Relaxed structures: SrLa2O4

The amount of Ba in SrLa2O4 was varied, by putting it in place of one La atom in cells of 28 and 14 atoms. In each cell the atoms and the lattice relaxed.

Ba substituting for La in SrLa2O4 (Cmcm), 12.5% Ba, spin-polarized, relaxed in r2SCAN (VASP):
28
Lattice="-1.7929 5.983 0.0155 7.1601 -0.0034 -0.0406 -3.5134 -0.009 -11.4789" pbc="T T T"
La 0.131 4.306 -10.689
Ba -3.433 4.322 -10.511
O -1.517 2.537 -10.19
O 1.775 2.575 -10.212
O 0.019 5.56 -8.656
Sr 0.061 1.378 -8.537
Sr 3.569 1.358 -8.481
O -3.566 5.695 -8.436
O -1.856 2.913 -6.998
O 1.785 2.885 -6.994
La -0.027 4.479 -6.606
La 3.549 4.495 -6.518
O 3.523 0.181 -5.923
O 0.036 0.146 -5.823
La 1.778 1.642 -4.853
La -1.802 1.663 -4.887
O -0.029 3.255 -4.466
O 3.584 3.256 -4.451
O 5.392 0.386 -3.009
O 1.834 0.371 -2.906
Sr 1.834 4.635 -2.703
Sr -1.767 4.673 -2.743
O 0.091 3.08 -1.39
O 3.586 3.131 -1.315
La 5.406 1.517 -0.906
La 1.845 1.455 -0.813
O 1.942 5.839 -0.304
O 5.306 5.863 -0.277

Ba substituting for La in SrLa2O4 (Cmcm), 12.5% Ba, spin-polarized, relaxed in PBEsol (VASP):
28
Lattice="-1.7843 5.9384 0.0169 7.1115 -0.0078 -0.0246 -3.5147 -0.0174 -11.3859" pbc="T T T"
La 0.11 4.265 -10.593
Ba -3.428 4.279 -10.416
O -1.524 2.519 -10.098
O 1.749 2.552 -10.121
O -0.004 5.516 -8.585
Sr 3.531 1.336 -8.385
Sr 0.04 1.357 -8.449
O -3.566 5.666 -8.353
O -1.871 2.896 -6.937
O 1.751 2.863 -6.923
La -0.051 4.444 -6.538
La 3.501 4.466 -6.453
O 3.466 0.183 -5.871
O 0.023 0.15 -5.782
La -1.823 1.651 -4.856
La 1.732 1.634 -4.801
O -0.068 3.219 -4.443
O 3.533 3.221 -4.398
O 5.354 0.371 -2.971
O 1.818 0.352 -2.872
Sr -1.762 4.633 -2.72
Sr 1.813 4.592 -2.654
O 0.112 3.014 -1.356
O 3.572 3.099 -1.295
La 5.387 1.507 -0.894
La 1.835 1.44 -0.797
O 1.942 5.777 -0.3
O 5.274 5.8 -0.275

Ba substituting for La in SrLa2O4 (Cmcm), 25% Ba, spin-polarized, relaxed in r2SCAN (VASP):
14
Lattice="3.6022 0 0 1.8011 6.0881 0.0157 0 0.0311 11.3982" pbc="T T T"
Ba 3.602 4.377 0.931
O 1.801 2.445 1.276
Sr 3.602 1.412 2.963
O 3.602 5.785 3.024
O 1.801 3.04 4.527
La 3.602 4.617 4.949
O 3.602 0.206 5.676
La 1.801 1.7 6.591
O 3.602 3.363 7.12
O 1.801 0.407 8.451
Sr 1.801 4.821 8.651
O 3.602 3.199 9.843
La 1.801 1.455 10.573
O 1.801 6.023 11.022

Ba substituting for La in SrLa2O4 (Cmcm), 25% Ba, spin-polarized, relaxed in PBEsol (VASP):
14
Lattice="3.5595 0 0 1.7798 5.9829 0.0202 0 0.0388 11.4423" pbc="T T T"
Ba 3.56 4.331 0.91
O 1.78 2.389 1.317
Sr 3.56 1.406 3.019
O 3.56 5.687 3.031
O 1.78 2.965 4.505
La 3.56 4.543 4.968
O 3.56 0.228 5.643
La 1.78 1.699 6.598
O 3.56 3.302 7.025
O 1.78 0.414 8.504
Sr 1.78 4.698 8.752
O 3.56 3.102 10.043
La 1.78 1.506 10.587
O 1.78 5.901 11.056
